Relaxed structures: Mo4S5Te3

In Mo4S5Te3, one Te atom in 6 (site 1 of 3) was replaced by Se, Sb or Bi. All runs used one cell of 24 atoms, in which the atoms and the lattice relaxed.

Mo4S5Te3 (Pm), relaxed in BEEF-vdW (VASP):
{"group": "Pm", "cell": {"a": 5.726, "b": 3.331, "c": 14.068, "beta": 92.79}, "sites": [["Mo", "1a", 0.1913, 0, 0.2396], ["Mo", "1a", 0.8291, 0, 0.7551], ["Mo", "1b", 0.3017, 0.5, 0.7554], ["Mo", "1b", 0.677, 0.5, 0.2395], ["S", "1a", 0.1377, 0, 0.6453], ["S", "1a", 0.1635, 0, 0.8655], ["S", "1a", 0.8392, 0, 0.1348], ["S", "1b", 0.3355, 0.5, 0.129], ["S", "1b", 0.3636, 0.5, 0.3479], ["Te", "1a", 0.8685, 0, 0.3771], ["Te", "1b", 0.63, 0.5, 0.6212], ["Te", "1b", 0.6631, 0.5, 0.8895]]}

Mo4S5Te3 (Pm), relaxed in HSE06+D3(BJ) (our DFT code):
{"group": "Pm", "cell": {"a": 5.563, "b": 3.235, "c": 12.805, "beta": 92.03}, "sites": [["Mo", "1a", 0.1876, 0, 0.2388], ["Mo", "1a", 0.8319, 0, 0.755], ["Mo", "1b", 0.306, 0.5, 0.7561], ["Mo", "1b", 0.6737, 0.5, 0.239], ["S", "1a", 0.1459, 0, 0.6357], ["S", "1a", 0.1631, 0, 0.8762], ["S", "1a", 0.8396, 0, 0.1247], ["S", "1b", 0.3346, 0.5, 0.1187], ["S", "1b", 0.3561, 0.5, 0.3575], ["Te", "1a", 0.8618, 0, 0.3874], ["Te", "1b", 0.6363, 0.5, 0.6107], ["Te", "1b", 0.6635, 0.5, 0.9004]]}

Se substituting for Te (site 1 of 3) in Mo4S5Te3 (Pm), 1 in 6, relaxed in r2SCAN+D3(BJ) (our DFT code):
24
Lattice="-5.6648 -3.2868 -0.0856 5.6648 -3.2868 0.0856 0.2104 -3.2868 13.2761" pbc="T T T"
Te -1.885 -4.93 1.388
Te -1.888 -1.643 1.355
S -4.715 -3.279 1.666
S 0.95 -3.295 1.751
Mo -3.876 -4.93 3.21
Mo -0.897 -6.59 3.271
Mo 1.812 -4.93 3.302
Mo -0.897 -3.271 3.271
S 0.917 -6.571 4.829
S 0.917 -3.289 4.829
Se 3.719 -4.93 4.971
Te -1.96 -4.93 5.101
Te -0.677 -6.58 8.165
Te -0.677 -3.28 8.165
S -3.526 -4.93 8.518
S 2.143 -4.93 8.599
Mo 1.215 -6.572 10.105
Mo -1.698 -4.93 10.061
Mo 1.215 -3.288 10.105
Mo 3.964 -4.93 10.154
S -0.727 -6.572 11.542
S 4.937 -6.575 11.628
S 2.081 -8.217 11.663
S 2.079 -4.93 11.666

Se substituting for Te (site 1 of 3) in Mo4S5Te3 (Pm), 1 in 6, relaxed in rVV10 (our DFT code):
24
Lattice="-5.7493 -3.3399 -0.1015 5.7493 -3.3399 0.1015 0.2493 -3.3399 13.3767" pbc="T T T"
Te -1.911 -1.67 1.339
Te -1.909 -5.01 1.372
S -4.783 -3.332 1.653
S 0.967 -3.348 1.755
Mo -3.937 -5.01 3.221
Mo -0.911 -6.696 3.292
Mo 1.836 -5.01 3.331
Mo -0.911 -3.324 3.292
S 0.926 -6.677 4.876
S 0.926 -3.342 4.876
Se 3.768 -5.01 5.037
Te -1.998 -5.01 5.154
Te -0.645 -6.687 8.205
Te -0.645 -3.333 8.205
S -3.538 -5.01 8.567
S 2.215 -5.01 8.663
Mo -1.688 -5.01 10.136
Mo 1.271 -6.678 10.188
Mo 4.059 -5.01 10.245
Mo 1.271 -3.342 10.188
S -0.705 -6.679 11.637
S 5.044 -6.681 11.739
S 2.144 -8.35 11.772
S 2.142 -5.01 11.775

Se substituting for Te (site 1 of 3) in Mo4S5Te3 (Pm), 1 in 6, relaxed in BEEF-vdW (VASP):
24
Lattice="-5.7051 -3.3151 -0.1132 5.7051 -3.3151 0.1132 0.2659 -3.3151 13.9857" pbc="T T T"
Te -1.895 -4.973 1.53
Te -1.898 -1.658 1.497
S -4.744 -3.309 1.814
S 0.961 -3.321 1.927
Mo -0.91 -6.646 3.442
Mo -3.905 -4.973 3.373
Mo -0.91 -3.3 3.442
Mo 1.82 -4.973 3.49
S 0.908 -6.628 5.022
S 0.908 -3.317 5.022
Se 3.734 -4.973 5.188
Te -1.98 -4.973 5.3
Te -0.616 -6.634 8.668
Te -0.616 -3.312 8.668
S -3.484 -4.973 9.023
S 2.223 -4.973 9.133
Mo 1.281 -6.629 10.643
Mo -1.651 -4.973 10.587
Mo 1.281 -3.316 10.643
Mo 4.053 -4.973 10.703
S -0.684 -6.63 12.083
S 2.149 -8.288 12.216
S 5.021 -6.631 12.196
S 2.148 -4.973 12.218

Se substituting for Te (site 1 of 3) in Mo4S5Te3 (Pm), 1 in 6, relaxed in HSE06+D3(BJ) (our DFT code):
24
Lattice="-5.5461 -3.2209 -0.0786 5.5461 -3.2209 0.0786 0.1981 -3.2209 12.7129" pbc="T T T"
Te -1.837 -1.61 1.237
Te -1.834 -4.831 1.263
S -4.61 -3.211 1.538
S 0.936 -3.231 1.617
Mo -0.875 -6.457 3.144
Mo -3.783 -4.831 3.079
Mo -0.875 -3.206 3.144
Mo 1.788 -4.831 3.17
S 0.911 -6.44 4.695
S 0.911 -3.223 4.695
Se 3.65 -4.831 4.843
Te -1.918 -4.831 4.963
Te -0.679 -6.452 7.743
Te -0.679 -3.211 7.743
S -3.472 -4.831 8.086
S 2.079 -4.831 8.156
Mo -1.676 -4.831 9.629
Mo 1.171 -6.44 9.671
Mo 3.866 -4.831 9.718
Mo 1.171 -3.223 9.671
S -0.725 -6.44 11.113
S 2.02 -8.052 11.222
S 4.821 -6.444 11.191
S 2.017 -4.831 11.227

Sb substituting for Te (site 1 of 3) in Mo4S5Te3 (Pm), 1 in 6, spin-polarized, relaxed in r2SCAN+D3(BJ) (our DFT code):
24
Lattice="-5.6928 -3.2709 -0.1114 5.6928 -3.2709 0.1114 0.2688 -3.2709 13.4092" pbc="T T T"
Te -1.896 -1.635 1.331
Te -1.896 -4.906 1.362
S -4.74 -3.274 1.62
S 0.952 -3.268 1.732
Mo -0.895 -6.572 3.237
Mo -3.921 -4.906 3.186
Mo -0.895 -3.24 3.237
Mo 1.801 -4.906 3.281
S 0.897 -6.54 4.815
S 0.897 -3.273 4.815
Te -1.991 -4.906 5.104
Sb 3.676 -4.906 5.315
Te -0.596 -6.542 8.277
Te -0.596 -3.271 8.277
S -3.464 -4.906 8.625
S 2.225 -4.906 8.739
Mo 1.29 -6.542 10.238
Mo -1.637 -4.906 10.176
Mo 1.29 -3.271 10.238
Mo 4.053 -4.906 10.284
S -0.668 -6.543 11.657
S 2.159 -8.177 11.797
S 5.025 -6.54 11.769
S 2.159 -4.906 11.798

Sb substituting for Te (site 1 of 3) in Mo4S5Te3 (Pm), 1 in 6, spin-polarized, relaxed in rVV10 (our DFT code):
24
Lattice="-5.7712 -3.3277 -0.1329 5.7712 -3.3277 0.1329 0.3211 -3.3277 13.5137" pbc="T T T"
Te -1.917 -4.992 1.34
Te -1.919 -1.664 1.311
S -4.804 -3.331 1.603
S 0.967 -3.324 1.736
Mo -3.972 -4.992 3.192
Mo -0.916 -6.683 3.255
Mo 1.823 -4.992 3.306
Mo -0.916 -3.3 3.255
S 0.901 -6.654 4.858
S 0.901 -3.329 4.858
Te -2.028 -4.992 5.155
Sb 3.72 -4.992 5.388
Te -0.545 -6.656 8.321
Te -0.545 -3.327 8.321
S -3.456 -4.992 8.678
S 2.312 -4.992 8.813
Mo 1.36 -6.656 10.33
Mo -1.609 -4.992 10.255
Mo 1.36 -3.328 10.33
Mo 4.159 -4.992 10.385
S -0.631 -6.657 11.756
S 2.234 -8.319 11.914
S 5.14 -6.654 11.889
S 2.234 -4.992 11.916

Sb substituting for Te (site 1 of 3) in Mo4S5Te3 (Pm), 1 in 6, spin-polarized, relaxed in BEEF-vdW (VASP):
24
Lattice="-5.7223 -3.2981 -0.1411 5.7223 -3.2981 0.1411 0.3259 -3.2981 14.1322" pbc="T T T"
Te -1.912 -4.947 1.503
Te -1.911 -1.649 1.469
S -4.771 -3.3 1.772
S 0.952 -3.296 1.913
Mo -0.922 -6.627 3.412
Mo -3.951 -4.947 3.352
Mo -0.922 -3.267 3.412
Mo 1.802 -4.947 3.475
S 0.875 -6.595 5.015
S 0.875 -3.299 5.015
Te -2.022 -4.947 5.307
Sb 3.681 -4.947 5.561
Te -0.523 -6.596 8.789
Te -0.523 -3.299 8.789
S -3.403 -4.947 9.134
S 2.316 -4.947 9.277
Mo -1.575 -4.947 10.708
Mo 1.365 -6.596 10.781
Mo 4.146 -4.947 10.846
Mo 1.365 -3.298 10.781
S -0.611 -6.597 12.208
S 5.111 -6.595 12.349
S 2.233 -8.245 12.359
S 2.233 -4.947 12.359

Bi substituting for Te (site 1 of 3) in Mo4S5Te3 (Pm), 1 in 6, spin-polarized, relaxed in r2SCAN+D3(BJ) (our DFT code):
24
Lattice="-5.6898 -3.2728 -0.129 5.6898 -3.2728 0.129 0.3068 -3.2728 13.5196" pbc="T T T"
Te -1.9 -1.636 1.333
Te -1.893 -4.909 1.357
S -4.742 -3.276 1.608
S 0.948 -3.27 1.737
Mo -0.902 -6.575 3.234
Mo -3.919 -4.909 3.178
Mo -0.902 -3.243 3.234
Mo 1.788 -4.909 3.286
S 0.883 -6.547 4.821
S 0.883 -3.271 4.821
Te -2.003 -4.909 5.106
Bi 3.649 -4.909 5.454
Te -0.544 -6.543 8.371
Te -0.544 -3.275 8.371
S -3.411 -4.909 8.709
S 2.275 -4.909 8.845
Mo 1.335 -6.547 10.336
Mo -1.591 -4.909 10.267
Mo 1.335 -3.271 10.336
Mo 4.098 -4.909 10.393
S -0.626 -6.547 11.753
S 2.199 -8.182 11.901
S 5.064 -6.544 11.882
S 2.199 -4.909 11.902

Bi substituting for Te (site 1 of 3) in Mo4S5Te3 (Pm), 1 in 6, spin-polarized, relaxed in rVV10 (our DFT code):
24
Lattice="-5.775 -3.3275 -0.1524 5.775 -3.3275 0.1524 0.365 -3.3275 13.6062" pbc="T T T"
Te -1.921 -4.991 1.341
Te -1.929 -1.664 1.31
S -4.814 -3.33 1.583
S 0.961 -3.325 1.735
Mo -3.993 -4.991 3.181
Mo -0.918 -6.69 3.25
Mo 1.805 -4.991 3.313
Mo -0.918 -3.292 3.25
S 0.884 -6.656 4.867
S 0.884 -3.327 4.867
Te -2.048 -4.991 5.147
Bi 3.688 -4.991 5.535
Te -0.483 -6.653 8.397
Te -0.483 -3.33 8.397
S -3.396 -4.991 8.743
S 2.375 -4.991 8.904
Mo -1.555 -4.991 10.328
Mo 1.417 -6.657 10.411
Mo 1.417 -3.326 10.411
Mo 4.219 -4.991 10.478
S -0.58 -6.656 11.835
S 2.286 -8.319 12.002
S 5.195 -6.654 11.987
S 2.286 -4.991 12.003

Bi substituting for Te (site 1 of 3) in Mo4S5Te3 (Pm), 1 in 6, spin-polarized, relaxed in BEEF-vdW (VASP):
24
Lattice="-5.7275 -3.3038 -0.165 5.7275 -3.3038 0.165 0.3784 -3.3038 14.2281" pbc="T T T"
Te -1.902 -4.956 1.501
Te -1.906 -1.652 1.474
S -4.768 -3.305 1.752
S 0.959 -3.302 1.917
Mo -3.953 -4.956 3.337
Mo -0.917 -6.637 3.407
Mo -0.917 -3.274 3.407
Mo 1.797 -4.956 3.482
S 0.872 -6.609 5.019
S 0.872 -3.303 5.019
Te -2.033 -4.956 5.297
Bi 3.668 -4.956 5.704
Te -0.464 -6.606 8.871
Te -0.464 -3.305 8.871
S -3.348 -4.956 9.203
S 2.377 -4.956 9.373
Mo -1.525 -4.956 10.784
Mo 1.418 -6.608 10.868
Mo 4.202 -4.956 10.946
Mo 1.418 -3.303 10.868
S -0.566 -6.609 12.286
S 2.28 -8.259 12.45
S 2.28 -4.956 12.45
S 5.161 -6.607 12.451
